Relaxed structures: ScBi4SbTe9

In ScBi4SbTe9, one Bi atom in 12 (site 3 of 4) was replaced by Ge or Pb. All runs used one cell of 45 atoms, in which the atoms and the lattice relaxed.

ScBi4SbTe9 (Cm), relaxed in rVV10 (our DFT code):
{"group": "Cm", "cell": {"a": 20.879, "b": 4.406, "c": 14.564, "beta": 128.31}, "sites": [["Bi", "2a", 0.1361, 0, 0.4684], ["Bi", "2a", 0.1991, 0, 0.196], ["Bi", "2a", 0.3, 0.5, 0.8018], ["Bi", "2a", 0.371, 0.5, 0.5353], ["Sb", "2a", 0.469, 0, 0.1335], ["Sc", "2a", 0.0242, 0.5, 0.8655], ["Te", "2a", 0.0013, 0, 0.9891], ["Te", "2a", 0.0494, 0, 0.7552], ["Te", "2a", 0.1142, 0.5, 0.5983], ["Te", "2a", 0.1673, 0.5, 0.333], ["Te", "2a", 0.2041, 0.5, 0.0531], ["Te", "2a", 0.2856, 0, 0.9378], ["Te", "2a", 0.3417, 0, 0.6755], ["Te", "2a", 0.3874, 0, 0.4008], ["Te", "2a", 0.4496, 0.5, 0.2566]]}

ScBi4SbTe9 (Cm), relaxed in HSE06+D3(BJ) (VASP):
{"group": "Cm", "cell": {"a": 20.105, "b": 4.239, "c": 14.022, "beta": 128.35}, "sites": [["Bi", "2a", 0.1351, 0, 0.468], ["Bi", "2a", 0.1998, 0, 0.1966], ["Bi", "2a", 0.2997, 0.5, 0.8017], ["Bi", "2a", 0.3713, 0.5, 0.5348], ["Sb", "2a", 0.4688, 0, 0.1331], ["Sc", "2a", 0.0246, 0.5, 0.8665], ["Te", "2a", 0.0011, 0, 0.992], ["Te", "2a", 0.0519, 0, 0.7545], ["Te", "2a", 0.1122, 0.5, 0.5988], ["Te", "2a", 0.167, 0.5, 0.333], ["Te", "2a", 0.2073, 0.5, 0.0544], ["Te", "2a", 0.2843, 0, 0.9384], ["Te", "2a", 0.3403, 0, 0.6733], ["Te", "2a", 0.3893, 0, 0.3999], ["Te", "2a", 0.4472, 0.5, 0.2551]]}

Ge substituting for Bi (site 3 of 4) in ScBi4SbTe9 (Cm), 1 in 12, relaxed in r2SCAN+D3(BJ) (our DFT code):
45
Lattice="10.4488 -6.438 0.0224 -10.4488 -6.438 -0.0224 -1.3291 -6.438 -11.1692" pbc="T T T"
Te 2.399 -12.873 -10.56
Te -8.039 -10.73 -10.573
Te 2.399 -8.587 -10.56
Sb -3.156 -17.168 -9.651
Sb -3.181 -12.884 -9.678
Sb -3.181 -8.576 -9.678
Bi -9.424 -12.862 -8.967
Bi 1.029 -10.73 -8.968
Bi 1.024 -15.036 -8.945
Te -4.685 -15.013 -8.303
Te 5.763 -12.885 -8.28
Te -4.677 -10.73 -8.317
Te -0.898 -17.168 -7.461
Te -0.883 -12.879 -7.455
Te -0.883 -8.581 -7.455
Te 3.053 -10.73 -6.679
Te -7.442 -8.712 -6.631
Te 3.006 -6.31 -6.608
Bi -2.706 -15.022 -5.931
Bi -2.723 -10.73 -5.938
Bi -2.706 -6.438 -5.931
Bi 1.517 -12.918 -5.182
Ge -8.826 -10.73 -5.232
Bi 1.517 -8.542 -5.182
Te -4.329 -12.878 -4.49
Te 6.119 -10.73 -4.464
Te -4.329 -8.582 -4.49
Te -0.346 -10.73 -3.654
Te -0.355 -6.399 -3.671
Te -0.355 -2.185 -3.671
Te 3.116 -4.292 -2.897
Te -7.234 -6.44 -2.76
Te 3.215 -8.582 -2.737
Bi -2.294 -12.891 -2.231
Bi -2.294 -8.569 -2.231
Bi -2.321 -4.292 -2.215
Sc 1.693 -10.73 -1.49
Sc 1.681 -6.427 -1.514
Sc 1.681 -2.158 -1.514
Te -3.846 -10.73 -0.736
Te 6.598 -8.578 -0.68
Te -3.851 -6.444 -0.702
Te 0.114 -8.584 -0.093
Te -10.335 -6.439 -0.116
Te 0.115 -4.292 -0.099

Ge substituting for Bi (site 3 of 4) in ScBi4SbTe9 (Cm), 1 in 12, relaxed in rVV10 (our DFT code):
45
Lattice="10.3947 -6.5685 0.055 -10.3947 -6.5685 -0.055 -1.3565 -6.5685 -11.4093" pbc="T T T"
Te 2.42 -13.134 -10.803
Te -7.968 -10.947 -10.849
Te 2.42 -8.761 -10.803
Sb -3.233 -13.147 -9.885
Sb -3.233 -8.748 -9.885
Sb 7.19 -10.947 -9.796
Bi -9.358 -13.122 -9.182
Bi 1.037 -10.947 -9.165
Bi 1.037 -15.341 -9.127
Te -4.77 -15.317 -8.477
Te -4.755 -10.947 -8.49
Te 5.625 -13.146 -8.423
Te -11.29 -10.947 -7.662
Te -0.887 -13.139 -7.613
Te -0.887 -8.756 -7.613
Te 3.1 -10.947 -6.828
Te -7.354 -8.89 -6.806
Te 3.04 -6.437 -6.751
Bi -2.757 -15.326 -6.061
Bi -2.77 -10.947 -6.062
Bi -2.757 -6.568 -6.061
Bi 1.544 -13.186 -5.3
Ge -8.814 -10.947 -5.337
Bi 1.544 -8.709 -5.3
Te -4.4 -13.137 -4.588
Te -4.4 -8.758 -4.588
Te 5.989 -10.947 -4.532
Te -0.34 -10.947 -3.721
Te -0.336 -6.515 -3.747
Te -0.336 -2.243 -3.747
Te 3.152 -4.379 -2.915
Te 3.251 -8.756 -2.774
Te -7.144 -6.57 -2.829
Bi -2.331 -8.746 -2.287
Bi -2.374 -4.379 -2.267
Bi 8.063 -6.58 -2.232
Sc 1.702 -6.552 -1.552
Sc 1.702 -2.206 -1.552
Sc 1.708 -10.947 -1.523
Te -3.898 -10.947 -0.764
Te 6.482 -8.748 -0.675
Te -3.913 -6.578 -0.73
Te -10.253 -6.571 -0.169
Te 0.141 -8.755 -0.114
Te 0.137 -4.379 -0.118

Ge substituting for Bi (site 3 of 4) in ScBi4SbTe9 (Cm), 1 in 12, relaxed in HSE06+D3(BJ) (VASP):
45
Lattice="10.0307 -6.306 0.0333 -10.0307 -6.306 -0.0333 -1.288 -6.306 -10.9693" pbc="T T T"
Te 2.412 -12.607 -10.374
Te -7.614 -10.51 -10.4
Te 2.412 -8.413 -10.374
Sb -3.103 -12.62 -9.509
Sb -3.103 -8.4 -9.509
Sb 6.942 -10.51 -9.442
Bi 1.026 -14.727 -8.774
Bi -9.005 -12.599 -8.808
Bi 1.022 -10.51 -8.806
Te -4.623 -14.7 -8.158
Te -4.604 -10.51 -8.176
Te 5.408 -12.626 -8.124
Te -0.848 -12.613 -7.324
Te -10.863 -10.51 -7.329
Te -0.848 -8.407 -7.324
Te 3.044 -10.51 -6.572
Te -7.061 -8.553 -6.52
Te 2.97 -6.161 -6.486
Bi -2.676 -10.51 -5.831
Bi 7.368 -8.409 -5.793
Bi -2.663 -6.305 -5.827
Bi 1.505 -12.657 -5.097
Ge -8.535 -10.51 -5.122
Bi 1.505 -8.363 -5.097
Te -4.278 -12.614 -4.404
Te 5.748 -10.51 -4.369
Te -4.278 -8.405 -4.404
Te -0.331 -10.51 -3.602
Te -0.313 -6.231 -3.638
Te -0.313 -2.177 -3.638
Te 3.088 -4.204 -2.841
Te 3.204 -8.408 -2.678
Te -6.827 -6.306 -2.712
Bi -2.237 -8.385 -2.204
Bi 7.794 -6.329 -2.171
Bi -2.289 -4.204 -2.173
Sc 1.657 -10.51 -1.456
Sc 1.655 -6.293 -1.477
Sc 1.655 -2.115 -1.477
Te -3.782 -10.51 -0.736
Te 6.222 -8.397 -0.661
Te -3.808 -6.317 -0.695
Te 0.108 -8.404 -0.08
Te -9.923 -6.31 -0.114
Te 0.101 -4.204 -0.082

Pb substituting for Bi (site 3 of 4) in ScBi4SbTe9 (Cm), 1 in 12, relaxed in r2SCAN+D3(BJ) (our DFT code):
45
Lattice="10.4398 -6.4611 0.016 -10.4398 -6.4611 -0.016 -1.3203 -6.4611 -11.2259" pbc="T T T"
Te 2.395 -12.923 -10.599
Te -8.034 -10.768 -10.621
Te 2.395 -8.613 -10.599
Sb -3.15 -17.229 -9.724
Sb -3.172 -12.93 -9.734
Sb -3.172 -8.607 -9.734
Bi 1.052 -15.072 -8.995
Bi -9.388 -12.926 -9.011
Bi 1.007 -10.768 -9.019
Te -4.666 -15.083 -8.361
Te -4.664 -10.768 -8.365
Te 5.774 -12.915 -8.345
Te -0.881 -12.927 -7.492
Te 9.53 -10.768 -7.495
Te -0.881 -8.61 -7.492
Te -7.34 -8.57 -6.774
Te 3.1 -6.506 -6.758
Te 3.05 -10.768 -6.717
Bi -2.709 -15.074 -5.966
Bi -2.716 -10.768 -5.967
Bi -2.709 -6.463 -5.966
Bi 1.54 -12.941 -5.234
Pb -8.906 -10.768 -5.244
Bi 1.54 -8.595 -5.234
Te -4.323 -12.92 -4.516
Te 6.117 -10.768 -4.498
Te -4.324 -8.617 -4.516
Te -0.358 -10.768 -3.67
Te -0.383 -6.47 -3.649
Te -0.383 -2.145 -3.649
Te 3.203 -8.611 -2.755
Te -7.237 -6.465 -2.771
Te 3.214 -4.307 -2.7
Bi -2.314 -12.916 -2.223
Bi -2.314 -8.621 -2.223
Bi -2.326 -4.307 -2.231
Sc 1.685 -10.768 -1.503
Sc 1.689 -6.445 -1.502
Sc 1.689 -2.17 -1.502
Te -3.86 -10.768 -0.705
Te 6.591 -8.61 -0.69
Te -3.849 -6.466 -0.706
Te 0.11 -8.617 -0.103
Te -10.33 -6.458 -0.119
Te 0.098 -4.307 -0.093

Pb substituting for Bi (site 3 of 4) in ScBi4SbTe9 (Cm), 1 in 12, relaxed in rVV10 (our DFT code):
45
Lattice="10.3965 -6.5934 0.0446 -10.3965 -6.5934 -0.0446 -1.3452 -6.5934 -11.4663" pbc="T T T"
Te -7.97 -10.989 -10.891
Te 2.417 -13.19 -10.837
Te 2.417 -8.788 -10.837
Sb -3.197 -17.582 -9.933
Sb -3.222 -13.195 -9.944
Sb -3.222 -8.783 -9.944
Bi 1.055 -15.384 -9.187
Bi -9.341 -13.187 -9.231
Bi 1.015 -10.989 -9.213
Te -4.741 -15.394 -8.538
Te 5.656 -13.177 -8.494
Te -4.739 -10.989 -8.539
Te -0.913 -17.582 -7.666
Te -0.883 -13.192 -7.648
Te -0.883 -8.786 -7.648
Te 3.093 -10.989 -6.861
Te -7.259 -8.75 -6.945
Te 3.138 -6.634 -6.901
Bi -2.757 -15.384 -6.093
Bi -2.765 -10.989 -6.092
Bi -2.757 -6.594 -6.093
Pb -8.851 -10.989 -5.373
Bi 1.557 -13.208 -5.341
Bi 1.557 -8.77 -5.341
Te -4.396 -13.183 -4.614
Te 5.998 -10.989 -4.568
Te -4.396 -8.795 -4.614
Te -0.349 -10.989 -3.737
Te -0.375 -6.604 -3.713
Te -0.375 -2.187 -3.713
Te 3.246 -8.786 -2.792
Te -7.151 -6.598 -2.837
Te 3.259 -4.396 -2.729
Bi -2.357 -8.799 -2.276
Bi -2.375 -4.396 -2.283
Bi 8.039 -6.586 -2.232
Sc 1.709 -10.989 -1.539
Sc 1.715 -6.574 -1.54
Sc 1.715 -2.217 -1.54
Te -3.92 -10.989 -0.729
Te 6.482 -8.785 -0.687
Te -3.914 -6.6 -0.732
Te -10.259 -6.592 -0.173
Te 0.138 -8.792 -0.128
Te 0.121 -4.396 -0.115

Pb substituting for Bi (site 3 of 4) in ScBi4SbTe9 (Cm), 1 in 12, relaxed in HSE06+D3(BJ) (VASP):
45
Lattice="10.025 -6.3258 0.0283 -10.025 -6.3258 -0.0283 -1.2813 -6.3258 -11.0349" pbc="T T T"
Te -7.613 -10.543 -10.458
Te 2.403 -12.655 -10.418
Te 2.403 -8.431 -10.418
Sb -3.075 -16.869 -9.564
Sb -3.097 -12.66 -9.573
Sb -3.097 -8.425 -9.573
Bi -8.987 -12.65 -8.867
Bi 1.002 -10.543 -8.864
Bi 1.038 -14.761 -8.838
Te -4.595 -14.772 -8.228
Te 5.43 -12.64 -8.2
Te -4.593 -10.543 -8.229
Te -0.873 -16.869 -7.384
Te -0.847 -12.657 -7.367
Te -0.847 -8.429 -7.367
Te -6.947 -8.401 -6.678
Te 3.036 -10.543 -6.617
Te 3.078 -6.359 -6.65
Bi -2.67 -10.543 -5.864
Bi -2.665 -6.326 -5.864
Bi 7.36 -8.434 -5.836
Pb -8.527 -10.543 -5.156
Bi 1.516 -12.673 -5.145
Bi 1.516 -8.413 -5.145
Te -4.274 -12.648 -4.431
Te 5.748 -10.543 -4.403
Te -4.274 -8.438 -4.431
Te -0.341 -10.543 -3.622
Te -0.368 -6.338 -3.596
Te -0.368 -2.096 -3.596
Te 3.196 -8.43 -2.703
Te -6.829 -6.33 -2.731
Te 3.206 -4.217 -2.645
Bi -2.276 -8.444 -2.184
Bi 7.749 -6.316 -2.156
Bi -2.291 -4.217 -2.193
Sc 1.655 -10.543 -1.476
Sc 1.66 -6.309 -1.472
Sc 1.66 -2.125 -1.472
Te -3.821 -10.543 -0.687
Te 6.216 -8.428 -0.667
Te -3.809 -6.332 -0.695
Te 0.108 -8.436 -0.094
Te -9.917 -6.324 -0.122
Te 0.088 -4.217 -0.082
